Relaxed structures from a DFT study of Mg on Zn's site in ZnO (P63mc); neutral

They can include metastable forms, forms that only their symmetry keeps from distorting, and reference structures, such as a clean host or a free molecule. Many lattices were held, and may come from another functional.

A supercell with the defect (1 Mg, 36 O and 35 Zn atoms), relaxed in r2SCAN:
72
Lattice="9.7223 0 0 4.8612 8.4198 0 0 0 10.4402" pbc="T T T"
Zn 9.726 7.487 -0.001
O 3.236 1.868 1.98
O 6.48 1.868 1.98
O 9.719 1.869 1.959
O 4.858 4.676 1.98
O 8.101 4.675 1.98
O 11.338 4.675 1.98
O 6.479 7.484 1.98
O 9.72 7.483 1.98
O 12.96 7.484 1.98
Zn 1.61 0.937 2.612
Zn 4.858 0.934 2.608
Zn 8.105 0.937 2.612
Zn 3.237 3.74 2.607
Zn 6.478 3.74 2.607
Zn 9.719 3.732 2.612
Zn 4.858 6.546 2.607
Zn 8.098 6.546 2.608
Zn 11.34 6.546 2.608
O 1.62 0.939 4.593
O 4.864 0.938 4.59
O 8.107 0.939 4.592
O 3.243 3.744 4.589
O 6.484 3.744 4.589
O 9.725 3.741 4.593
O 4.864 6.551 4.589
O 8.104 6.551 4.59
O 11.346 6.551 4.59
Zn 3.244 1.874 5.218
Zn 6.486 1.874 5.218
Zn 9.726 1.874 5.233
Zn 4.865 4.68 5.218
Zn 8.106 4.68 5.218
Zn 11.346 4.68 5.218
Zn 6.485 7.487 5.218
Zn 9.726 7.487 5.217
Zn 12.967 7.487 5.218
O 3.238 1.869 7.2
O 6.479 1.869 7.2
O 9.719 1.869 7.216
O 4.858 4.676 7.2
O 8.099 4.676 7.2
O 11.34 4.676 7.2
O 6.479 7.482 7.2
O 9.72 7.482 7.199
O 12.96 7.482 7.2
Zn 1.623 0.929 7.836
Zn 4.857 0.933 7.827
Zn 8.092 0.929 7.836
Zn 3.237 3.74 7.83
Zn 6.478 3.74 7.83
Zn 9.719 3.747 7.836
Zn 4.858 6.546 7.83
Zn 8.099 6.546 7.827
Zn 11.339 6.546 7.827
O 1.613 0.943 9.817
O 4.864 0.937 9.808
O 8.114 0.943 9.817
O 3.242 3.743 9.811
O 6.486 3.743 9.811
O 9.725 3.733 9.817
O 4.864 6.552 9.811
O 8.105 6.551 9.809
O 11.345 6.551 9.809
Zn 3.244 1.868 10.437
Zn 6.486 1.868 10.437
Mg 9.726 1.874 10.433
Zn 4.865 4.68 10.438
Zn 8.11 4.682 10.437
Zn 11.342 4.682 10.437
Zn 6.489 7.49 10.437
Zn 12.963 7.49 10.437

A supercell with the defect (1 Mg, 96 O and 95 Zn atoms), relaxed in r2SCAN:
192
Lattice="12.9631 0 0 6.4815 11.2264 0 0 0 15.6603" pbc="T T T"
Zn 6.482 1.872 -0.001
Zn 4.861 4.677 -0.002
Zn 8.104 4.677 -0.002
Zn 6.482 7.486 -0.001
Zn 9.723 7.484 -0.001
Zn 12.964 7.485 -0.001
Zn 16.205 7.484 -0.001
Zn 11.344 10.291 -0.001
Zn 14.584 10.291 -0.001
O 3.239 1.87 1.979
O 6.481 1.87 1.981
O 9.723 1.87 1.979
O 12.962 1.871 1.959
O 4.861 4.677 1.98
O 8.101 4.677 1.98
O 11.344 4.676 1.979
O 14.582 4.676 1.979
O 6.481 7.484 1.98
O 9.722 7.484 1.981
O 12.963 7.484 1.98
O 16.203 7.484 1.981
O 8.101 10.292 1.979
O 11.342 10.291 1.98
O 14.583 10.29 1.98
O 17.824 10.292 1.979
Zn 1.613 0.939 2.609
Zn 4.859 0.936 2.608
Zn 8.102 0.935 2.608
Zn 11.348 0.938 2.61
Zn 3.24 3.741 2.607
Zn 6.481 3.742 2.609
Zn 9.722 3.741 2.607
Zn 12.963 3.734 2.61
Zn 4.86 6.548 2.608
Zn 8.101 6.548 2.608
Zn 11.342 6.547 2.608
Zn 14.582 6.547 2.608
Zn 6.481 9.355 2.607
Zn 9.721 9.356 2.609
Zn 12.962 9.355 2.609
Zn 16.204 9.356 2.609
O 1.62 0.937 4.59
O 4.861 0.936 4.59
O 8.103 0.936 4.59
O 11.344 0.937 4.59
O 3.241 3.742 4.589
O 6.482 3.742 4.59
O 9.723 3.742 4.589
O 12.964 3.741 4.59
O 4.862 6.549 4.59
O 8.103 6.549 4.59
O 11.343 6.549 4.59
O 14.584 6.549 4.59
O 6.482 9.356 4.589
O 9.723 9.356 4.59
O 12.964 9.356 4.59
O 16.205 9.356 4.59
Zn 3.241 1.871 5.219
Zn 6.482 1.871 5.218
Zn 9.723 1.871 5.219
Zn 12.964 1.871 5.222
Zn 4.861 4.678 5.218
Zn 8.103 4.678 5.218
Zn 11.344 4.678 5.218
Zn 14.584 4.678 5.218
Zn 6.482 7.485 5.218
Zn 9.723 7.485 5.218
Zn 12.964 7.484 5.219
Zn 16.205 7.485 5.218
Zn 8.102 10.292 5.218
Zn 11.343 10.291 5.218
Zn 14.584 10.291 5.218
Zn 17.825 10.292 5.219
O 3.239 1.87 7.201
O 6.481 1.871 7.2
O 9.723 1.87 7.201
O 12.962 1.871 7.202
O 4.86 4.677 7.2
O 8.102 4.677 7.2
O 11.343 4.677 7.2
O 14.582 4.677 7.2
O 6.481 7.484 7.2
O 9.722 7.484 7.2
O 12.963 7.484 7.2
O 16.203 7.484 7.2
O 8.101 10.291 7.2
O 11.342 10.291 7.2
O 14.583 10.291 7.2
O 17.824 10.291 7.201
Zn 1.619 0.935 7.832
Zn 4.86 0.935 7.828
Zn 8.101 0.935 7.828
Zn 11.342 0.935 7.832
Zn 3.24 3.742 7.829
Zn 6.481 3.742 7.828
Zn 9.722 3.742 7.829
Zn 12.962 3.741 7.832
Zn 4.861 6.548 7.828
Zn 8.101 6.548 7.828
Zn 11.342 6.548 7.828
Zn 14.583 6.548 7.828
Zn 6.481 9.355 7.829
Zn 9.721 9.355 7.828
Zn 12.962 9.355 7.828
Zn 16.203 9.355 7.829
O 1.619 0.937 9.814
O 4.861 0.936 9.81
O 8.103 0.936 9.81
O 11.345 0.937 9.814
O 3.241 3.742 9.81
O 6.482 3.743 9.81
O 9.723 3.743 9.81
O 12.964 3.741 9.814
O 4.862 6.549 9.81
O 8.102 6.549 9.81
O 11.343 6.549 9.81
O 14.584 6.549 9.81
O 6.482 9.356 9.81
O 9.723 9.356 9.81
O 12.964 9.356 9.81
O 16.205 9.356 9.81
Zn 3.241 1.872 10.44
Zn 6.482 1.872 10.438
Zn 9.723 1.872 10.439
Zn 4.862 4.678 10.439
Zn 8.103 4.678 10.438
Zn 11.343 4.678 10.439
Zn 14.584 4.678 10.439
Zn 6.482 7.485 10.439
Zn 9.723 7.485 10.438
Zn 12.964 7.485 10.438
Zn 16.205 7.485 10.438
Zn 8.102 10.291 10.439
Zn 11.343 10.291 10.438
Zn 14.584 10.291 10.438
Zn 17.825 10.291 10.439
Zn 12.964 1.872 10.45
O 3.241 1.871 12.421
O 6.481 1.871 12.419
O 9.721 1.871 12.421
O 12.962 1.871 12.434
O 4.86 4.677 12.42
O 8.101 4.677 12.42
O 11.342 4.678 12.421
O 14.583 4.678 12.421
O 6.481 7.484 12.421
O 9.721 7.484 12.419
O 12.963 7.484 12.419
O 16.204 7.484 12.419
O 8.102 10.289 12.421
O 11.342 10.29 12.419
O 14.583 10.291 12.419
O 17.823 10.29 12.421
Zn 4.862 0.935 13.048
Zn 8.1 0.935 13.048
Zn 3.24 3.742 13.05
Zn 6.481 3.742 13.049
Zn 9.721 3.742 13.05
Zn 4.861 6.548 13.049
Zn 8.101 6.548 13.049
Zn 11.342 6.55 13.048
Zn 14.583 6.55 13.048
Zn 9.723 9.354 13.048
Zn 12.962 9.355 13.048
Zn 16.202 9.354 13.048
Zn 1.626 0.931 13.055
Zn 11.336 0.931 13.055
Zn 12.962 3.749 13.055
Zn 6.481 9.354 13.05
O 1.611 0.942 15.036
O 4.863 0.935 15.03
O 8.101 0.935 15.03
O 11.353 0.941 15.036
O 3.24 3.742 15.032
O 6.482 3.743 15.031
O 9.725 3.741 15.032
O 12.964 3.731 15.037
O 4.862 6.549 15.03
O 8.102 6.549 15.03
O 11.343 6.551 15.029
O 14.584 6.551 15.029
O 6.482 9.358 15.032
O 9.724 9.355 15.03
O 12.964 9.356 15.029
O 16.203 9.355 15.03
Zn 3.241 1.866 15.655
Zn 9.724 1.866 15.655
Mg 12.963 1.871 15.652
Zn 11.349 4.681 15.656
Zn 14.579 4.681 15.656
Zn 8.107 10.294 15.656
Zn 17.82 10.294 15.656

A supercell with the defect (1 Mg, 36 O and 35 Zn atoms), relaxed in HSE06 with r2SCAN's correction to the forces for the k-mesh:
72
Lattice="9.7644 0 0 4.8822 8.4562 0 0 0 10.4873" pbc="T T T"
O 3.251 1.877 1.99
O 6.509 1.877 1.99
O 9.762 1.877 1.966
O 4.88 4.696 1.989
O 8.136 4.695 1.99
O 11.388 4.695 1.99
O 6.507 7.517 1.99
O 9.762 7.515 1.989
O 13.017 7.517 1.99
Zn 1.618 0.941 2.622
Zn 4.879 0.938 2.619
Zn 8.141 0.942 2.622
Zn 9.761 3.748 2.622
Zn 3.252 3.756 2.618
Zn 6.507 3.756 2.618
Zn 4.879 6.575 2.618
Zn 8.133 6.574 2.619
Zn 11.389 6.574 2.619
O 1.627 0.943 4.613
O 4.884 0.941 4.611
O 8.142 0.943 4.613
O 3.257 3.76 4.611
O 6.512 3.76 4.611
O 9.766 3.757 4.613
O 4.884 6.579 4.611
O 8.139 6.578 4.611
O 11.394 6.578 4.611
Zn 3.257 1.881 5.241
Zn 6.513 1.881 5.241
Zn 4.885 4.7 5.241
Zn 8.14 4.7 5.241
Zn 11.394 4.7 5.241
Zn 6.512 7.519 5.241
Zn 9.767 7.519 5.24
Zn 13.022 7.519 5.241
Zn 9.767 1.881 5.255
O 3.253 1.878 7.233
O 6.508 1.877 7.233
O 9.763 1.878 7.248
O 4.88 4.696 7.233
O 8.135 4.696 7.233
O 11.39 4.697 7.233
O 6.508 7.515 7.233
O 9.762 7.515 7.232
O 13.017 7.516 7.233
Zn 1.63 0.934 7.872
Zn 4.88 0.937 7.862
Zn 8.129 0.935 7.871
Zn 3.252 3.756 7.865
Zn 6.507 3.756 7.865
Zn 9.762 3.763 7.872
Zn 4.879 6.575 7.865
Zn 8.134 6.575 7.862
Zn 11.389 6.575 7.862
O 1.618 0.948 9.863
O 4.884 0.941 9.854
O 8.151 0.948 9.862
O 9.766 3.746 9.863
O 3.255 3.759 9.856
O 6.513 3.759 9.856
O 4.884 6.58 9.856
O 8.139 6.579 9.854
O 11.393 6.579 9.854
Zn 3.256 1.876 10.483
Zn 6.514 1.877 10.483
Mg 9.768 1.882 10.479
Zn 4.885 4.7 10.485
Zn 8.145 4.701 10.484
Zn 11.39 4.701 10.483
Zn 6.516 7.523 10.484
Zn 9.767 7.519 10.486
Zn 13.019 7.523 10.483

A supercell with the defect (1 Mg, 36 O and 35 Zn atoms), relaxed in PBEsol with r2SCAN's correction to the forces for the k-mesh:
72
Lattice="9.708 0 0 4.854 8.4074 0 0 0 10.449" pbc="T T T"
Zn 4.858 4.674 0
Zn 8.098 4.677 -0.001
Zn 9.712 7.476 0.001
O 3.231 1.865 1.98
O 6.471 1.865 1.98
O 9.705 1.866 1.965
O 4.851 4.668 1.979
O 8.089 4.667 1.98
O 11.321 4.667 1.98
O 6.469 7.473 1.98
O 9.705 7.471 1.979
O 12.941 7.473 1.98
Zn 1.607 0.935 2.618
Zn 4.85 0.931 2.612
Zn 8.093 0.935 2.618
Zn 3.232 3.733 2.611
Zn 6.468 3.733 2.611
Zn 9.704 3.726 2.618
Zn 4.85 6.536 2.611
Zn 8.085 6.536 2.612
Zn 11.322 6.536 2.612
O 1.618 0.938 4.596
O 4.857 0.937 4.591
O 8.096 0.938 4.596
O 3.239 3.739 4.591
O 6.475 3.739 4.591
O 9.711 3.736 4.596
O 4.857 6.541 4.591
O 8.093 6.542 4.591
O 11.329 6.542 4.591
Zn 3.24 1.872 5.224
Zn 6.476 1.872 5.224
Zn 9.712 1.872 5.241
Zn 4.858 4.674 5.225
Zn 8.094 4.674 5.224
Zn 11.331 4.674 5.224
Zn 6.476 7.476 5.224
Zn 9.712 7.477 5.223
Zn 12.949 7.476 5.224
O 3.234 1.867 7.203
O 6.468 1.866 7.203
O 9.705 1.866 7.222
O 4.851 4.668 7.204
O 8.086 4.669 7.204
O 11.324 4.669 7.203
O 6.469 7.47 7.203
O 9.705 7.471 7.203
O 12.941 7.47 7.203
Zn 1.622 0.926 7.843
Zn 4.85 0.931 7.836
Zn 8.078 0.926 7.843
Zn 3.232 3.733 7.839
Zn 6.468 3.733 7.839
Zn 9.704 3.743 7.843
Zn 4.85 6.535 7.839
Zn 8.086 6.536 7.836
Zn 11.322 6.536 7.836
O 1.618 0.938 9.821
O 4.857 0.936 9.815
O 8.097 0.939 9.82
O 3.238 3.738 9.818
O 6.477 3.738 9.818
O 9.711 3.735 9.821
O 4.857 6.543 9.818
O 8.094 6.542 9.815
O 11.328 6.542 9.815
Zn 3.24 1.866 10.448
Zn 6.476 1.866 10.448
Mg 9.712 1.872 10.442
Zn 11.326 4.677 10.448
Zn 6.481 7.478 10.448
Zn 12.943 7.479 10.448
